Relaxed structures: BaPdSiGe2

Films of BaPdSiGe2 with (100) faces were cut to different thicknesses. Each has the bulk's composition, and bare surfaces. Indices refer to the conventional cell of the ordered crystal (I4mm). The in-plane lattice was held at the bulk's, and all atoms relaxed.

The (100) surface of BaPdSiGe2 (I4mm), 4.5 Å film, relaxed in r2SCAN:
10
Lattice="4.5461 0 0 0 10.2011 0 0 0 15.2506" pbc="T T F"
Ba 2.273 5.055 6.132
Ge 0 2.371 6.39
Ge 0 7.71 6.432
Si 2.273 1.099 6.849
Pd 2.273 8.862 6.78
Si 0 6.2 8.401
Pd 0 3.762 8.471
Ge 2.273 2.61 8.818
Ge 2.273 7.472 8.861
Ba 0 10.155 9.118

The (100) surface of BaPdSiGe2 (I4mm), 4.5 Å film, relaxed in PBEsol:
10
Lattice="4.5013 0 0 0 10.0853 0 0 0 15.2506" pbc="T T F"
Ba 2.251 5 6.182
Ge 0 2.357 6.411
Ge 0 7.625 6.442
Pd 2.251 8.757 6.743
Si 2.251 1.074 6.824
Si 0 6.117 8.427
Pd 0 3.714 8.507
Ge 2.251 2.582 8.809
Ge 2.251 7.4 8.84
Ba 0 10.042 9.068

The (100) surface of BaPdSiGe2 (I4mm), 6.8 Å film, relaxed in r2SCAN:
15
Lattice="4.5461 0 0 0 10.2011 0 0 0 17.5012" pbc="T T F"
Ge 0 2.517 6.385
Ba 2.273 5.048 6.385
Si 2.273 1.145 6.59
Ge 0 7.689 6.622
Pd 2.273 8.834 6.738
Ba 0 0.04 8.751
Ge 2.273 2.511 8.751
Pd 0 3.653 8.751
Si 0 6.119 8.751
Ge 2.273 7.404 8.751
Pd 2.273 8.834 10.763
Si 2.273 1.145 10.911
Ge 0 7.689 10.879
Ge 0 2.517 11.116
Ba 2.273 5.048 11.116

The (100) surface of BaPdSiGe2 (I4mm), 6.8 Å film, relaxed in PBEsol:
15
Lattice="4.5013 0 0 0 10.0853 0 0 0 17.5012" pbc="T T F"
Ge 0 2.496 6.407
Ba 2.251 4.989 6.432
Si 2.251 1.116 6.593
Ge 0 7.615 6.642
Pd 2.251 8.74 6.732
Ba 0 0.052 8.751
Ge 2.251 2.471 8.751
Pd 0 3.606 8.751
Si 0 6.025 8.751
Ge 2.251 7.329 8.751
Pd 2.251 8.74 10.769
Si 2.251 1.116 10.908
Ge 0 7.615 10.86
Ge 0 2.496 11.094
Ba 2.251 4.989 11.069

The (100) surface of BaPdSiGe2 (I4mm), 9.0 Å film, relaxed in r2SCAN:
20
Lattice="4.5461 0 0 0 10.2011 0 0 0 19.7518" pbc="T T F"
Ba 2.273 5.027 6.329
Ge 0 2.477 6.41
Si 2.273 1.13 6.621
Ge 0 7.677 6.582
Pd 2.273 8.882 6.647
Si 0 6.177 8.641
Ge 2.273 2.505 8.743
Pd 0 3.655 8.724
Ge 2.273 7.561 8.716
Ba 0 0.005 8.827
Ba 2.273 5.106 10.925
Ge 0 2.46 11.036
Ge 0 7.605 11.008
Pd 2.273 8.756 11.028
Si 2.273 1.076 11.11
Pd 0 3.782 13.104
Si 0 6.23 13.131
Ge 2.273 2.576 13.17
Ge 2.273 7.577 13.342
Ba 0 10.127 13.422

The (100) surface of BaPdSiGe2 (I4mm), 9.0 Å film, relaxed in PBEsol:
20
Lattice="4.5013 0 0 0 10.0853 0 0 0 19.7518" pbc="T T F"
Ba 2.251 4.982 6.402
Ge 0 2.455 6.455
Si 2.251 1.102 6.632
Ge 0 7.596 6.597
Pd 2.251 8.776 6.656
Pd 0 3.622 8.745
Si 0 6.09 8.667
Ge 2.251 7.481 8.733
Ba 0 0.011 8.827
Ge 2.251 2.47 8.763
Ba 2.251 5.054 10.924
Ge 0 2.438 11.018
Ge 0 7.513 10.989
Pd 2.251 8.665 11.007
Si 2.251 1.047 11.085
Pd 0 3.733 13.096
Si 0 6.145 13.12
Ge 2.251 2.553 13.155
Ge 2.251 7.497 13.297
Ba 0 10.024 13.349
